Relaxed structures: CuGaSe2

In CuGaSe2, one Se atom in 20 was replaced by C or O. All runs used one cell of 40 atoms, in which the atoms and the lattice relaxed.

CuGaSe2 (I-42d), relaxed in HSEsol:
{"group": "I-42d", "cell": {"a": 5.577, "c": 10.997}, "sites": [["Cu", "4a", 0, 0, 0], ["Ga", "4b", 0, 0, 0.5], ["Se", "8d", 0.2489, 0.25, 0.125]]}

C substituting for Se in CuGaSe2 (I-42d), 1 in 20, relaxed in r2SCAN:
40
Lattice="2.7427 8.3984 5.4694 -8.3032 2.7987 5.5083 8.2666 -2.8029 5.4553" pbc="T T T"
Cu -0.021 0.035 0.05
Ga 2.581 0.17 2.971
Cu 0.37 2.561 3.184
Se 4.154 -1.4 4.095
C 1.37 1.202 4.103
Se -4.158 1.431 4.118
Se -1.393 4.158 4.065
Cu 2.347 2.585 5.008
Ga 0.193 0.159 5.257
Ga 5.54 -0.005 5.503
Cu -2.776 2.825 5.514
Ga -0.038 5.605 5.465
Se 3.987 1.449 6.689
Se -1.368 1.366 6.779
Se 1.392 4.146 6.765
Se -4.183 4.164 6.925
Se -1.429 7.002 6.872
Se 4.099 7.039 6.891
Se 7.01 -1.339 6.98
Ga 5.439 2.795 8.149
Cu 2.769 0.028 8.177
Ga -0.035 2.787 8.186
Cu 2.703 5.576 8.166
Cu -2.829 5.616 8.252
Ga 0.012 8.383 8.253
Se 1.352 1.378 9.59
Se -1.396 4.223 9.595
Se 4.101 4.215 9.583
Se 9.621 4.263 9.569
Se -4.241 6.992 9.622
Se 1.39 6.965 9.616
Cu 5.512 5.619 10.94
Ga 2.73 2.791 10.999
Cu -0.007 5.587 10.99
Ga -2.836 8.439 10.989
Se -1.41 7.005 12.325
Se 4.128 7.03 12.278
Se 1.292 4.153 12.406
Ga 2.715 5.653 13.659
Cu -0.034 8.441 13.66

C substituting for Se in CuGaSe2 (I-42d), 1 in 20, relaxed in PBEsol:
40
Lattice="2.7237 8.3315 5.453 -8.2472 2.776 5.4931 8.2104 -2.7818 5.4403" pbc="T T T"
Cu -0.021 0.043 0.059
Ga 2.563 0.179 2.963
Cu 0.366 2.558 3.163
C 1.362 1.215 4.091
Se -4.133 1.442 4.1
Se -1.377 4.091 4.051
Cu 2.331 2.58 5.017
Ga 0.195 0.164 5.237
Ga -0.04 5.558 5.45
Ga 5.5 -0.01 5.491
Cu -2.759 2.798 5.491
Se 3.927 1.447 6.657
Se 1.41 4.107 6.743
Se -1.381 1.348 6.756
Se -4.13 4.125 6.904
Se -1.444 6.946 6.854
Se 4.053 6.984 6.872
Se 6.992 -1.318 6.971
Cu 2.75 0.034 8.146
Ga 5.4 2.763 8.125
Cu 2.687 5.529 8.143
Ga -0.036 2.763 8.162
Cu -2.807 5.569 8.229
Ga 0.019 8.314 8.229
Se 9.556 4.255 9.548
Se 6.848 6.92 9.528
Se 1.343 1.34 9.564
Se -1.388 4.211 9.569
Se 4.074 4.204 9.556
Se -4.221 6.901 9.595
Se 1.382 6.88 9.595
Cu 5.476 5.575 10.906
Ga 2.712 2.768 10.969
Cu -0.007 5.533 10.966
Ga -2.822 8.366 10.951
Se 4.116 6.974 12.241
Se -1.38 6.946 12.289
Se 1.255 4.11 12.381
Ga 2.695 5.606 13.624
Cu -0.033 8.366 13.619

C substituting for Se in CuGaSe2 (I-42d), 1 in 20, relaxed in HSE06:
40
Lattice="2.7208 8.5094 5.4488 -8.3562 2.8387 5.5427 8.2621 -2.8376 5.4002" pbc="T T T"
Cu -0.016 0.049 0.045
Ga 2.612 0.118 2.933
Cu 0.405 2.569 3.197
Se -1.439 4.257 4.031
Se 4.169 -1.405 4.089
C 1.362 1.142 4.098
Se -4.194 1.429 4.132
Cu 2.338 2.588 4.939
Ga 0.146 0.122 5.289
Ga -0.084 5.692 5.445
Ga 5.559 0.017 5.462
Cu -2.814 2.894 5.51
Se 3.948 1.466 6.607
Se 1.324 4.197 6.724
Se -1.386 1.392 6.756
Se -1.44 7.095 6.873
Se 4.09 7.127 6.869
Se 7.001 -1.357 6.976
Se -4.254 4.221 6.953
Ga 5.378 2.871 8.087
Cu 2.651 5.646 8.131
Cu 2.727 0.046 8.155
Ga -0.077 2.833 8.159
Cu -2.886 5.714 8.269
Ga -0.042 8.498 8.261
Se 9.594 4.298 9.507
Se 1.303 1.431 9.565
Se 4.044 4.243 9.55
Se -1.438 4.255 9.581
Se -4.308 7.133 9.636
Se 1.348 7.082 9.596
Cu 5.468 5.689 10.889
Ga 2.677 2.833 10.977
Cu -0.073 5.68 10.981
Ga -2.9 8.575 10.994
Se 4.062 7.112 12.244
Se -1.514 7.108 12.315
Se 1.251 4.212 12.384
Ga 2.636 5.75 13.626
Cu -0.091 8.566 13.628

O substituting for Se in CuGaSe2 (I-42d), 1 in 20, relaxed in r2SCAN:
40
Lattice="2.7785 8.3679 5.4827 -8.3477 2.8162 5.4481 8.3969 -2.8458 5.5371" pbc="T T T"
Ga 2.648 0.063 3.011
Se 4.244 -1.43 4.117
Se -4.196 1.428 4.136
Se -1.505 4.208 4.18
O 1.584 0.932 4.279
Ga 0.287 0.08 5.327
Cu 2.578 2.488 5.257
Ga 5.628 -0.033 5.522
Ga 0.02 5.587 5.484
Cu -2.857 2.778 5.601
Se -1.267 1.375 6.745
Se 1.463 4.085 6.739
Se 4.157 1.384 6.811
Se 7.045 -1.445 6.916
Se -1.391 6.978 6.877
Se -4.242 4.193 6.976
Se 4.143 7.002 6.953
Cu 8.127 0.271 8.08
Ga 0.049 2.782 8.206
Ga 5.559 2.772 8.234
Cu 2.755 5.486 8.194
Cu 2.868 -0.023 8.254
Cu -2.788 5.609 8.263
Ga 0.012 8.38 8.268
Se 1.436 1.351 9.609
Se -1.329 4.219 9.585
Se 4.191 4.186 9.635
Se 9.772 4.191 9.626
Se -4.249 6.952 9.615
Se 1.494 6.996 9.588
Cu -5.542 11.163 10.943
Ga 2.834 2.728 11.019
Cu 5.671 5.523 10.99
Cu 0.086 5.603 10.96
Ga -2.826 8.38 11.003
Se -1.346 6.981 12.321
Se 4.291 6.963 12.324
Se 1.446 4.199 12.361
Cu 0.084 8.399 13.629
Ga 2.869 5.6 13.733

O substituting for Se in CuGaSe2 (I-42d), 1 in 20, relaxed in PBEsol:
40
Lattice="2.7579 8.3064 5.4726 -8.2924 2.7955 5.4416 8.3386 -2.8262 5.5269" pbc="T T T"
Ga 2.633 0.072 3.006
Se -4.175 1.437 4.129
Se -1.5 4.15 4.18
O 1.57 0.964 4.272
Ga 0.279 0.086 5.322
Cu 2.563 2.466 5.251
Ga 5.592 -0.031 5.517
Ga 0.02 5.542 5.479
Cu -2.842 2.75 5.59
Se -1.289 1.363 6.742
Se 1.477 4.045 6.726
Se 4.103 1.378 6.797
Se 7.018 -1.442 6.901
Se -1.411 6.926 6.863
Se 4.093 6.951 6.942
Se -4.186 4.159 6.962
Cu 8.063 0.271 8.063
Cu 2.847 -0.021 8.237
Ga 5.524 2.75 8.219
Ga 0.044 2.765 8.197
Cu 2.735 5.442 8.176
Cu -2.774 5.571 8.251
Ga 0.007 8.317 8.254
Se 1.423 1.316 9.593
Se -1.325 4.217 9.572
Se 4.163 4.18 9.615
Se 9.701 4.18 9.61
Se -4.232 6.867 9.604
Se 1.483 6.918 9.571
Se 6.974 6.867 9.581
Cu 0.085 5.562 10.941
Cu -5.505 11.077 10.925
Ga 2.818 2.706 10.997
Cu 5.63 5.484 10.967
Ga -2.813 8.312 10.986
Se 1.417 4.17 12.336
Se -1.312 6.929 12.301
Se 4.281 6.912 12.302
Cu 0.077 8.334 13.614
Ga 2.848 5.558 13.712

O substituting for Se in CuGaSe2 (I-42d), 1 in 20, relaxed in r2SCAN+D3(BJ):
40
Lattice="2.7636 8.3226 5.4554 -8.2992 2.7974 5.4245 8.3408 -2.8192 5.4981" pbc="T T T"
Cu -0.23 3.059 2.574
Ga 2.627 0.075 2.985
Se 4.213 -1.41 4.09
Se -4.175 1.42 4.114
O 1.547 0.955 4.229
Se -1.492 4.173 4.164
Cu 2.543 2.485 5.202
Ga 0.271 0.093 5.29
Ga 5.595 -0.025 5.494
Ga 0.019 5.557 5.456
Cu 2.788 8.301 5.467
Cu -2.848 2.763 5.573
Se -1.267 1.372 6.709
Se 1.457 4.063 6.7
Se 4.123 1.392 6.759
Se -1.387 6.938 6.843
Se 7.005 -1.432 6.881
Se -4.212 4.171 6.943
Se 4.118 6.966 6.916
Cu 2.735 5.457 8.147
Cu 2.848 -0.008 8.199
Ga 0.045 2.772 8.162
Ga 5.525 2.759 8.183
Cu -2.772 5.581 8.226
Ga 0.01 8.331 8.228
Se -1.321 4.201 9.538
Se 1.483 6.952 9.541
Se 1.423 1.347 9.555
Se 4.167 4.171 9.578
Se 9.706 4.183 9.566
Se -4.227 6.913 9.569
Cu 5.633 5.503 10.924
Cu 0.087 5.57 10.909
Ga -2.81 8.333 10.948
Ga 2.814 2.723 10.955
Se 4.263 6.939 12.249
Se 1.433 4.172 12.304
Se -1.336 6.943 12.259
Cu 0.073 8.364 13.557
Ga 2.848 5.585 13.653

O substituting for Se in CuGaSe2 (I-42d), 1 in 20, relaxed in HSEsol:
40
Lattice="2.7648 8.3253 5.4321 -8.3007 2.8022 5.3945 8.3526 -2.831 5.4869" pbc="T T T"
Cu -0.264 3.099 2.525
Ga 2.634 0.054 2.982
Se 4.222 -1.412 4.075
Se -4.17 1.409 4.098
Se -1.503 4.204 4.144
O 1.575 0.907 4.238
Cu 2.563 2.468 5.204
Ga 0.288 0.072 5.277
Ga 0.021 5.56 5.431
Cu 2.789 8.306 5.444
Ga 5.597 -0.034 5.468
Cu -2.84 2.765 5.553
Se -1.238 1.368 6.674
Se 4.152 1.379 6.747
Se 1.446 4.066 6.669
Se -1.367 6.94 6.815
Se 6.993 -1.435 6.85
Se -4.236 4.172 6.914
Se 4.133 6.965 6.887
Ga 0.053 2.769 8.125
Cu 2.739 5.457 8.116
Cu 2.856 -0.021 8.179
Ga 5.527 2.763 8.16
Cu -2.771 5.58 8.188
Ga 0.014 8.34 8.19
Se 1.43 1.359 9.518
Se -1.317 4.183 9.494
Se 4.167 4.156 9.548
Se 9.719 4.159 9.536
Se -4.222 6.935 9.528
Se 1.489 6.977 9.497
Ga 2.819 2.715 10.919
Cu 5.647 5.492 10.889
Cu 0.089 5.577 10.856
Ga -2.806 8.339 10.9
Se 1.454 4.181 12.246
Se -1.35 6.945 12.205
Se 4.262 6.927 12.21
Cu 0.09 8.358 13.493
Ga 2.858 5.575 13.605

O substituting for Se in CuGaSe2 (I-42d), 1 in 20, relaxed in HSE06:
40
Lattice="2.8012 8.4385 5.4847 -8.4093 2.8423 5.4432 8.4672 -2.875 5.5462" pbc="T T T"
Ga 2.669 0.042 3.018
Se 4.28 -1.428 4.119
Se -1.521 4.28 4.179
O 1.605 0.891 4.288
Ga 0.301 0.062 5.328
Cu 2.612 2.508 5.276
Ga 5.67 -0.04 5.52
Ga 0.021 5.638 5.481
Cu 2.828 8.42 5.499
Cu -2.872 2.804 5.607
Se -1.235 1.384 6.736
Se 1.45 4.127 6.738
Se 4.224 1.388 6.822
Se 7.076 -1.454 6.918
Se -1.369 7.036 6.882
Se -4.308 4.229 6.981
Se 4.198 7.056 6.955
Cu 8.184 0.287 8.075
Ga 0.057 2.801 8.203
Ga 5.601 2.8 8.244
Cu 2.779 5.532 8.2
Cu 2.895 -0.031 8.264
Cu -2.807 5.653 8.262
Ga 0.02 8.457 8.268
Se 1.453 1.388 9.612
Se -1.334 4.223 9.583
Se 4.222 4.195 9.646
Se 9.854 4.198 9.634
Se -4.27 7.048 9.614
Se 1.51 7.086 9.588
Se -1.418 9.857 9.622
Ga 2.856 2.747 11.031
Cu 5.726 5.56 11.002
Cu 0.088 5.653 10.957
Ga -2.839 8.457 11.002
Se -1.381 7.04 12.322
Se 4.311 7.013 12.334
Se 1.485 4.239 12.363
Cu 0.098 8.467 13.62
Ga 2.899 5.644 13.74
